Relaxed structures: CaMgRh2N2

In CaMgRh2N2, every Ca atom was replaced by Zn, Sr, Cd or Ba. Each began in the structure of CaMgRh2N2, and the atoms and the lattice relaxed within its symmetry.

CaMgRh2N2 (P4/mmm), relaxed in SG4 (VASP):
{"group": "P4/mmm", "cell": {"a": 4.742, "c": 3.753}, "sites": [["Ca", "1c", 0.5, 0.5, 0], ["Mg", "1a", 0, 0, 0], ["N", "2f", 0, 0.5, 0], ["Rh", "2e", 0, 0.5, 0.5]]}

CaMgRh2N2 (P4/mmm), relaxed in HSE06 (our DFT code):
{"group": "P4/mmm", "cell": {"a": 4.843, "c": 3.726}, "sites": [["Ca", "1c", 0.5, 0.5, 0], ["Mg", "1a", 0, 0, 0], ["N", "2f", 0, 0.5, 0], ["Rh", "2e", 0, 0.5, 0.5]]}

CaMgRh2N2 (P4/mmm), relaxed in HSE12s (our DFT code):
{"group": "P4/mmm", "cell": {"a": 4.841, "c": 3.71}, "sites": [["Ca", "1c", 0.5, 0.5, 0], ["Mg", "1a", 0, 0, 0], ["N", "2f", 0, 0.5, 0], ["Rh", "2e", 0, 0.5, 0.5]]}

CaMgRh2N2 (P4/mmm), relaxed in WC (SIESTA):
{"group": "P4/mmm", "cell": {"a": 4.746, "c": 3.787}, "sites": [["Ca", "1c", 0.5, 0.5, 0], ["Mg", "1a", 0, 0, 0], ["N", "2f", 0, 0.5, 0], ["Rh", "2e", 0, 0.5, 0.5]]}

MgZnRh2N2 (P4/mmm), relaxed in SG4 (VASP):
{"group": "P4/mmm", "cell": {"a": 4.288, "c": 3.842}, "sites": [["Mg", "1a", 0, 0, 0], ["N", "2f", 0, 0.5, 0], ["Rh", "2e", 0, 0.5, 0.5], ["Zn", "1c", 0.5, 0.5, 0]]}

MgZnRh2N2 (P4/mmm), relaxed in r2SCAN (our DFT code):
{"group": "P4/mmm", "cell": {"a": 4.294, "c": 3.88}, "sites": [["Mg", "1a", 0, 0, 0], ["N", "2f", 0, 0.5, 0], ["Rh", "2e", 0, 0.5, 0.5], ["Zn", "1c", 0.5, 0.5, 0]]}

MgZnRh2N2 (P4/mmm), relaxed in HSE06 (our DFT code):
{"group": "P4/mmm", "cell": {"a": 4.321, "c": 3.835}, "sites": [["Mg", "1a", 0, 0, 0], ["N", "2f", 0, 0.5, 0], ["Rh", "2e", 0, 0.5, 0.5], ["Zn", "1c", 0.5, 0.5, 0]]}

MgZnRh2N2 (P4/mmm), relaxed in HSE12s (our DFT code):
{"group": "P4/mmm", "cell": {"a": 4.296, "c": 3.837}, "sites": [["Mg", "1a", 0, 0, 0], ["N", "2f", 0, 0.5, 0], ["Rh", "2e", 0, 0.5, 0.5], ["Zn", "1c", 0.5, 0.5, 0]]}

MgZnRh2N2 (P4/mmm), relaxed in WC (SIESTA):
{"group": "P4/mmm", "cell": {"a": 4.294, "c": 3.884}, "sites": [["Mg", "1a", 0, 0, 0], ["N", "2f", 0, 0.5, 0], ["Rh", "2e", 0, 0.5, 0.5], ["Zn", "1c", 0.5, 0.5, 0]]}

SrMgRh2N2 (P4/mmm), unstable to distortion according to a learned potential, relaxed in SG4 (VASP):
{"group": "P4/mmm", "cell": {"a": 5.03, "c": 3.732}, "sites": [["Mg", "1a", 0, 0, 0], ["N", "2f", 0, 0.5, 0], ["Rh", "2e", 0, 0.5, 0.5], ["Sr", "1c", 0.5, 0.5, 0]]}

SrMgRh2N2 (P4/mmm), unstable to distortion according to a learned potential, relaxed in r2SCAN (our DFT code):
{"group": "P4/mmm", "cell": {"a": 5.081, "c": 3.749}, "sites": [["Mg", "1a", 0, 0, 0], ["N", "2f", 0, 0.5, 0], ["Rh", "2e", 0, 0.5, 0.5], ["Sr", "1c", 0.5, 0.5, 0]]}

SrMgRh2N2 (P4/mmm), unstable to distortion according to a learned potential, relaxed in HSE06 (our DFT code):
{"group": "P4/mmm", "cell": {"a": 5.139, "c": 3.701}, "sites": [["Mg", "1a", 0, 0, 0], ["N", "2f", 0, 0.5, 0], ["Rh", "2e", 0, 0.5, 0.5], ["Sr", "1c", 0.5, 0.5, 0]]}

SrMgRh2N2 (P4/mmm), unstable to distortion according to a learned potential, relaxed in HSE12s (our DFT code):
{"group": "P4/mmm", "cell": {"a": 5.134, "c": 3.687}, "sites": [["Mg", "1a", 0, 0, 0], ["N", "2f", 0, 0.5, 0], ["Rh", "2e", 0, 0.5, 0.5], ["Sr", "1c", 0.5, 0.5, 0]]}

SrMgRh2N2 (P4/mmm), unstable to distortion according to a learned potential, relaxed in WC (SIESTA):
{"group": "P4/mmm", "cell": {"a": 5.038, "c": 3.763}, "sites": [["Mg", "1a", 0, 0, 0], ["N", "2f", 0, 0.5, 0], ["Rh", "2e", 0, 0.5, 0.5], ["Sr", "1c", 0.5, 0.5, 0]]}

MgCdRh2N2 (P4/mmm), unstable to distortion according to a learned potential, relaxed in SG4 (VASP):
{"group": "P4/mmm", "cell": {"a": 4.605, "c": 3.782}, "sites": [["Cd", "1c", 0.5, 0.5, 0], ["Mg", "1a", 0, 0, 0], ["N", "2f", 0, 0.5, 0], ["Rh", "2e", 0, 0.5, 0.5]]}

MgCdRh2N2 (P4/mmm), unstable to distortion according to a learned potential, relaxed in r2SCAN (our DFT code):
{"group": "P4/mmm", "cell": {"a": 4.628, "c": 3.806}, "sites": [["Cd", "1c", 0.5, 0.5, 0], ["Mg", "1a", 0, 0, 0], ["N", "2f", 0, 0.5, 0], ["Rh", "2e", 0, 0.5, 0.5]]}

MgCdRh2N2 (P4/mmm), unstable to distortion according to a learned potential, relaxed in HSE06 (our DFT code):
{"group": "P4/mmm", "cell": {"a": 4.658, "c": 3.761}, "sites": [["Cd", "1c", 0.5, 0.5, 0], ["Mg", "1a", 0, 0, 0], ["N", "2f", 0, 0.5, 0], ["Rh", "2e", 0, 0.5, 0.5]]}

MgCdRh2N2 (P4/mmm), unstable to distortion according to a learned potential, relaxed in HSE12s (our DFT code):
{"group": "P4/mmm", "cell": {"a": 4.635, "c": 3.758}, "sites": [["Cd", "1c", 0.5, 0.5, 0], ["Mg", "1a", 0, 0, 0], ["N", "2f", 0, 0.5, 0], ["Rh", "2e", 0, 0.5, 0.5]]}

MgCdRh2N2 (P4/mmm), unstable to distortion according to a learned potential, relaxed in WC (SIESTA):
{"group": "P4/mmm", "cell": {"a": 4.603, "c": 3.822}, "sites": [["Cd", "1c", 0.5, 0.5, 0], ["Mg", "1a", 0, 0, 0], ["N", "2f", 0, 0.5, 0], ["Rh", "2e", 0, 0.5, 0.5]]}

BaMgRh2N2 (P4/mmm), unstable to distortion according to a learned potential, relaxed in SG4 (VASP):
{"group": "P4/mmm", "cell": {"a": 5.332, "c": 3.705}, "sites": [["Ba", "1c", 0.5, 0.5, 0], ["Mg", "1a", 0, 0, 0], ["N", "2f", 0, 0.5, 0], ["Rh", "2e", 0, 0.5, 0.5]]}

BaMgRh2N2 (P4/mmm), unstable to distortion according to a learned potential, relaxed in r2SCAN (our DFT code):
{"group": "P4/mmm", "cell": {"a": 5.412, "c": 3.725}, "sites": [["Ba", "1c", 0.5, 0.5, 0], ["Mg", "1a", 0, 0, 0], ["N", "2f", 0, 0.5, 0], ["Rh", "2e", 0, 0.5, 0.5]]}

BaMgRh2N2 (P4/mmm), unstable to distortion according to a learned potential, relaxed in HSE06 (our DFT code):
{"group": "P4/mmm", "cell": {"a": 5.444, "c": 3.684}, "sites": [["Ba", "1c", 0.5, 0.5, 0], ["Mg", "1a", 0, 0, 0], ["N", "2f", 0, 0.5, 0], ["Rh", "2e", 0, 0.5, 0.5]]}

BaMgRh2N2 (P4/mmm), unstable to distortion according to a learned potential, relaxed in HSE12s (our DFT code):
{"group": "P4/mmm", "cell": {"a": 5.445, "c": 3.669}, "sites": [["Ba", "1c", 0.5, 0.5, 0], ["Mg", "1a", 0, 0, 0], ["N", "2f", 0, 0.5, 0], ["Rh", "2e", 0, 0.5, 0.5]]}

BaMgRh2N2 (P4/mmm), unstable to distortion according to a learned potential, relaxed in WC (SIESTA):
{"group": "P4/mmm", "cell": {"a": 5.355, "c": 3.736}, "sites": [["Ba", "1c", 0.5, 0.5, 0], ["Mg", "1a", 0, 0, 0], ["N", "2f", 0, 0.5, 0], ["Rh", "2e", 0, 0.5, 0.5]]}

BaMgRh2N2 (P4/mmm), held on the lattice of CaMgRh2N2, relaxed in PBEsol (our DFT code):
{"group": "P4/mmm", "cell": {"a": 4.744, "c": 3.758}, "sites": [["Ba", "1c", 0.5, 0.5, 0], ["Mg", "1a", 0, 0, 0], ["N", "2f", 0, 0.5, 0], ["Rh", "2e", 0, 0.5, 0.5]]}

BaMgRh2N2 (P4/mmm), held on the lattice of CaMgRh2N2, relaxed in SG4 (VASP):
{"group": "P4/mmm", "cell": {"a": 4.742, "c": 3.753}, "sites": [["Ba", "1c", 0.5, 0.5, 0], ["Mg", "1a", 0, 0, 0], ["N", "2f", 0, 0.5, 0], ["Rh", "2e", 0, 0.5, 0.5]]}

BaMgRh2N2 (P4/mmm), held on the lattice of CaMgRh2N2, relaxed in r2SCAN (our DFT code):
{"group": "P4/mmm", "cell": {"a": 4.775, "c": 3.775}, "sites": [["Ba", "1c", 0.5, 0.5, 0], ["Mg", "1a", 0, 0, 0], ["N", "2f", 0, 0.5, 0], ["Rh", "2e", 0, 0.5, 0.5]]}

BaMgRh2N2 (P4/mmm), held on the lattice of CaMgRh2N2, relaxed in HSE06 (our DFT code):
{"group": "P4/mmm", "cell": {"a": 4.843, "c": 3.726}, "sites": [["Ba", "1c", 0.5, 0.5, 0], ["Mg", "1a", 0, 0, 0], ["N", "2f", 0, 0.5, 0], ["Rh", "2e", 0, 0.5, 0.5]]}

BaMgRh2N2 (P4/mmm), held on the lattice of CaMgRh2N2, relaxed in HSE12s (our DFT code):
{"group": "P4/mmm", "cell": {"a": 4.841, "c": 3.71}, "sites": [["Ba", "1c", 0.5, 0.5, 0], ["Mg", "1a", 0, 0, 0], ["N", "2f", 0, 0.5, 0], ["Rh", "2e", 0, 0.5, 0.5]]}

BaMgRh2N2 (P4/mmm), held on the lattice of CaMgRh2N2, relaxed in WC (SIESTA):
{"group": "P4/mmm", "cell": {"a": 4.746, "c": 3.787}, "sites": [["Ba", "1c", 0.5, 0.5, 0], ["Mg", "1a", 0, 0, 0], ["N", "2f", 0, 0.5, 0], ["Rh", "2e", 0, 0.5, 0.5]]}
